Relaxed structures from a DFT study of Cl on Si's site in Si (Fd-3m)

They can include metastable forms and reference structures, such as a clean host or a free molecule. Learned potentials proposed many of the starting structures, and made any amorphous part.

A periodic cell (ClSi53, atomic moments summing to 0.4 μB), relaxed in r2SCAN:
54
Lattice="8.1665 -8.1665 0 8.1665 0 8.1665 0 -8.1665 8.1665" pbc="T T T"
Si 4.766 -3.403 2.048
Si 2.152 -0.792 2.201
Si 7.355 -5.972 2.255
Si 3.406 -4.763 3.424
Si 8.843 -10.211 3.451
Si 6.12 -7.5 3.459
Si 7.485 -8.855 4.808
Si 4.764 -6.129 4.778
Si 10.218 -6.121 4.809
Si 2.042 -3.401 4.774
Si 7.486 -3.395 4.787
Si 4.76 -0.681 4.771
Si 8.831 -12.904 6.113
Si 11.568 -10.208 6.147
Si 3.426 -7.508 6.124
Si 6.123 -4.763 6.149
Si 6.123 -10.217 6.177
Si 8.847 -7.485 6.163
Si 2.152 -6.01 7.329
Si 7.369 -0.81 7.311
Si 7.492 -11.582 7.521
Si 10.212 -8.852 7.509
Si 4.756 -8.85 7.522
Si 7.481 -6.12 7.509
Si 12.952 -6.136 7.523
Si 4.757 -3.405 7.503
Si 10.214 -3.396 7.524
Cl 8.776 -15.579 8.391
Si 6.134 -12.938 8.891
Si 11.558 -12.942 8.915
Si 3.398 -10.201 8.892
Si 8.852 -10.21 8.878
Si 14.298 -10.206 8.908
Si 6.123 -7.482 8.876
Si 11.569 -7.491 8.877
Si 8.844 -4.763 8.875
Si 10.196 -11.57 10.246
Si 7.482 -8.851 10.225
Si 12.934 -8.835 10.24
Si 4.761 -6.141 10.245
Si 10.213 -6.12 10.225
Si 7.501 -3.402 10.243
Si 11.567 -15.651 11.617
Si 8.861 -12.917 11.637
Si 14.284 -12.925 11.595
Si 6.124 -10.21 11.591
Si 11.579 -10.216 11.594
Si 8.849 -7.488 11.578
Si 10.212 -8.849 12.927
Si 7.488 -6.126 12.926
Si 12.931 -11.571 12.968
Si 14.267 -15.641 14.277
Si 11.582 -12.933 14.348
Si 8.877 -10.231 14.293
